Crystal record: In2Tl2Al3Sb7 (R3m)

In2Tl2Al3Sb7 was derived from In2Ga2Al3Sb7 (R3m; itself made from AlSb by substitution) by replacing Ga by Tl.

How was it computed?
We optimised the atoms and lattice with plane-wave r2SCAN in VASP, keeping the symmetry. For comparison we relaxed it with PBEsol (VASP) and the machine-learned potential PET-OMat-S.

Computing times, on virtual CPUs of a shared Intel Xeon server
Method | k-points | One run
r2SCAN (VASP) | 8×8×8 | 6 min on 16 CPUs
PBEsol (VASP) | 8×8×8 | 2.9 min on 16 CPUs
r2SCAN-L (VASP) | 8×8×8 | 13 min on 6 CPUs
HSE06 (VASP) | 4×4×4 | 66 min on 16 CPUs
PET-OMat-S | n/a | under 1 s on 1 CPU
One run is the wall time to compute the 14-atom cell from scratch, at fixed geometry with those k-points, plus any analysis of its bands, orbitals and charges, which differs between methods.

Where are the atoms?
The crystal is trigonal (R3m). Its primitive cell in POSCAR format:
In2Tl2Al3Sb7
1.0
-4.542 0 0
2.271 -3.9335 0
2.271 1.3112 26.0697
Al Tl In Sb
3 2 2 7
Direct
0.7088 0.8544 0.5631
0.2857 0.1429 0.4286
0.8628 0.4314 0.2943
0.0023 0.0012 0.0035
0.5682 0.2841 0.8522
0.1356 0.5678 0.7034
0.4355 0.7177 0.1532
0.929 0.9645 0.8935
0.4946 0.2473 0.7418
0.0628 0.5314 0.5942
0.64 0.82 0.4601
0.217 0.1085 0.3255
0.7945 0.3972 0.1918
0.3632 0.6816 0.0448

Al has 4 Sb at 2.67 to 2.75 Å; Tl has 4 Sb at 2.83 to 2.88 Å; In has 4 Sb at 2.81 to 2.85 Å.

What is known of its stability?
At 0 K, PET-OMat-S finds no imaginary vibration at the zone centre.

What does the calculation predict?
Formation energy (eV/atom): r2SCAN gives −0.130, PBEsol gives 0.001, PET-OMat-S gives −0.031
Volume per atom (Å³): r2SCAN gives 33.27, PBEsol gives 32.83, PET-OMat-S gives 34.35
Bulk modulus (GPa): PET-OMat-S gives 39

It has no band gap in r2SCAN.